Crystal record: Ti3Ni12Al (P-6m2)

The starting structure is Materials Project mp-1217197.

Method
VASP relaxed the atoms and the lattice in PBE, with PBE PAW potentials (Al, Ti_pv, Ni_pv), a 520 eV cutoff, Gaussian smearing of 0.1 eV and 6×6×3 k-points along the computed cell's own vectors. The spins are collinear and spin–orbit coupling is left out, so no moment has an orbital part. An atom's moment is the part within a sphere round it, so the atoms' moments needn't add up to the cell's.

Computing times, on virtual CPUs of a shared server
Method | k-points | Work | Runs | Total CPU time
PBE (VASP) | 6×6×3 | 1 cell of 16 atoms, relaxed | 4 | 1.9 h
A total includes any relaxation, mostly from another method's geometry, and further runs for band edges, spin states, other properties or references, whose cells and meshes can differ.

The PBE formation energy is against the pure elements, each relaxed by the same method, and has no fitted corrections. In a test on known compounds, such values lay typically 0.05 eV per atom from measured enthalpies, and over 0.18 in one case of ten. It doesn't show whether the crystal is stable against other compounds.

Structure
The crystal is hexagonal (P-6m2). Its 16-atom cell in POSCAR format:
Ti3Ni12Al
1.0
5.078 0 0
-2.539 4.3976 0
0 0 8.2731
Al Ti Ni
1 3 12
Direct
0.6667 0.3333 0.5
0.3333 0.6667 0
0 0 0.7517
0 0 0.2483
0.1715 0.8285 0.5
0.1715 0.3429 0.5
0.6571 0.8285 0.5
0.8278 0.1722 0
0.8278 0.6556 0
0.3444 0.1722 0
0.9998 0.4999 0.7493
0.5001 0.4999 0.7493
0.5001 0.0002 0.7493
0.9998 0.4999 0.2507
0.5001 0.4999 0.2507
0.5001 0.0002 0.2507

Spin moments in μB, in the same order of atoms:
PBE: 0.00 0.00 0.00 0.00 0.00 0.00 0.00 0.00 0.00 0.00 0.00 0.00 0.00 0.00 0.00 0.00

Results
Net spin moment of the 16-atom cell: PBE gives 0.00 μB
Formation energy: PBE gives −0.474 eV/atom
Volume: PBE gives 11.55 Å³ per atom

In PBE the state given has no atom with a moment of 0.1 μB or more, and no gap or one of under 0.1 eV. Its spins started with sizes of 1.5 μB on Ni. The crystal was first relaxed from a start with parallel spins, and two other patterns of signs were then tried at that geometry. Both ended with much the same moments as the first. An order that wasn't tried may lie lower. The relaxation kept the symmetry of the atoms and their starting spins. Any distortions of under 0.02 Å were then averaged out.